Tetragonal Ba2SrV2O7 from first principles

The starting structure is that of Sr3Ru2O7 (Ccce), with Ru replaced by V, and the Sr on one of its sites replaced by Ba.

VASP relaxed the atoms and the lattice in PBE+U, with PBE PAW potentials (O, V_pv, Sr_sv, Ba_sv_GW), a 520 eV cutoff, Gaussian smearing of 0.05 eV, U = 3.25 eV on V d and 4×4×4 k-points along the computed cell's own vectors. r2SCAN was run once at that geometry, with no U, from the same starting spins. The spins are collinear and spin–orbit coupling is left out, so no moment has an orbital part. An atom's moment is the part within a sphere round it, so the atoms' moments needn't add up to the cell's. In a test, such moments on V to Ni lay typically 0.2 to 0.4 μB from measured ordered moments. In a test, a search of spin orders like the one below ended with antiparallel spins for three in four known antiferromagnets, and with parallel ones for seven in eight ferromagnets.

Computing times, on virtual CPUs of a shared server
Method | k-points | Work | Runs | Total CPU time
PBE+U (VASP) | 4×4×4 | 1 cell of 24 atoms, relaxed | 6 | 7.3 h
r2SCAN (VASP) | 4×4×4 | 1 cell of 24 atoms, fixed geometry | 1 | 85 min
A total includes any relaxation, mostly from another method's geometry, and further runs for band edges, spin states, other properties or references, whose cells and meshes can differ.

The PBE+U formation energy is against the pure elements, each relaxed by the same method but with no U on V. It includes the fitted corrections of Wang et al. (2021) that the Materials Project uses: −0.687 eV for each O and −1.700 eV for each V. In a test on known compounds, such values lay typically 0.05 eV per atom from measured enthalpies, and over 0.18 in one case of ten. It doesn't show whether the crystal is stable against other compounds.

Net spin moment of the 24-atom cell: PBE+U gives 0.00 μB, r2SCAN gives 0.00 μB
Formation energy: PBE+U gives −2.943 eV/atom
Volume: PBE+U gives 14.07 Å³ per atom

In PBE+U the state given has antiparallel spins that cancel, and a gap at the computed k-points. Its spins started with sizes of 3 μB on V. The crystal was first relaxed from a start with parallel spins, and two other patterns of signs were then tried at that geometry. The lower lay 40 meV per atom of V below the first state, so it was relaxed in its turn and is the one given. The first had parallel spins, with a net moment of 4.00 μB for this cell. An order that wasn't tried may lie lower. The relaxation kept the symmetry of the atoms and their starting spins. Any distortions of under 0.02 Å were then averaged out. The crystal started in the space group Ccce and ended in I4/mmm. That change may belong to this one state at 0 K, and need not be seen in a sample.

The crystal is tetragonal (I4/mmm). Its 24-atom cell in POSCAR format:
Ba2SrV2O7
1.0
5.7028 0 0
0 0 5.7028
2.8514 -10.3863 0
O V Sr Ba
14 4 2 4
Direct
0.3406 0.25 0.8188
0.1594 0.25 0.1812
0.8406 0.75 0.8188
0.1594 0.75 0.1812
0.1839 0.5 0.6321
0.6594 0.25 0.1812
0.8161 0.5 0.3679
0.3161 0 0.3679
0.8406 0.25 0.8188
0.6839 0 0.6321
0 0.5 0
0.6594 0.75 0.1812
0.5 0 0
0.3406 0.75 0.8188
0.0929 0.5 0.8142
0.5929 0 0.8142
0.4071 0 0.1858
0.9071 0.5 0.1858
0 0 0
0.5 0.5 0
0.8211 0 0.3577
0.1789 0 0.6423
0.6789 0.5 0.6423
0.3211 0.5 0.3577

Spin moments in μB, in the same order of atoms:
PBE+U: 0.00 0.00 0.00 0.00 −0.04 0.00 0.04 −0.04 0.00 0.04 0.00 0.00 0.00 0.00 0.98 −0.98 0.98 −0.98 0.00 0.00 0.00 0.00 0.00 0.00
r2SCAN: 0.00 0.00 0.00 0.00 −0.04 0.00 0.04 −0.04 0.00 0.04 0.00 0.00 0.00 0.00 0.93 −0.93 0.93 −0.93 0.00 0.00 0.00 0.00 0.00 0.00